Crystal record: HfZr2VTe8 (C2/m)

HfZr2VTe8 was built from HfZr2NbTe8 (C2/m; itself made from ZrTe2 by substitution) by replacing Nb by V.

We optimised the atoms and lattice with plane-wave r2SCAN+rVV10 in VASP, keeping the symmetry. For comparison we relaxed it with rev-vdW-DF2 (VASP).

Computing times, on virtual CPUs of a shared Intel Xeon server
Method | k-points | One run
r2SCAN+rVV10 (VASP) | 8×5×8 | 1.9 h on 16 CPUs
rev-vdW-DF2 (VASP) | 8×5×8 | 18 min on 16 CPUs
One run is the wall time to compute the 12-atom cell from scratch, at fixed geometry with those k-points, plus any analysis of its bands, orbitals and charges, which differs between methods.

r2SCAN+rVV10 tends to overstate a metal's moments. The density of states is a broadened average over interpolated bands, and can be 20% or more from the value at the Fermi level itself. The spins were started parallel, and another order may lie lower.

The crystal is monoclinic (C2/m). Its primitive cell in extended XYZ format, in Å:
12
Lattice="0 3.9134 0 -1.65 0 6.6202 13.7562 -1.9567 -0.0949" pbc="T T T"
Zr 5.629 1.957 4.914
Zr 6.477 0 1.611
V 0 0 0
Te 5.002 1.957 0.074
Te 0.554 0 4.876
Te 4.162 0 3.364
Te 1.347 1.957 1.433
Te 10.759 0 5.092
Te 7.944 1.957 3.161
Te 11.552 1.957 1.65
Te 7.104 0 6.451
Hf -0.825 1.957 3.31

Property | r2SCAN+rVV10 | rev-vdW-DF2
Formation energy (eV/atom) | −0.871 | −0.711
Spin moment per atom (μB) | 0.13 | 0.11
Volume per atom (Å³) | 29.65 | 28.57
Density of states within 0.4 eV of E_F (states/eV per atom) | 0.37 | 0.47

It has no band gap in r2SCAN+rVV10, and the states at the Fermi level are mainly V d and Te p.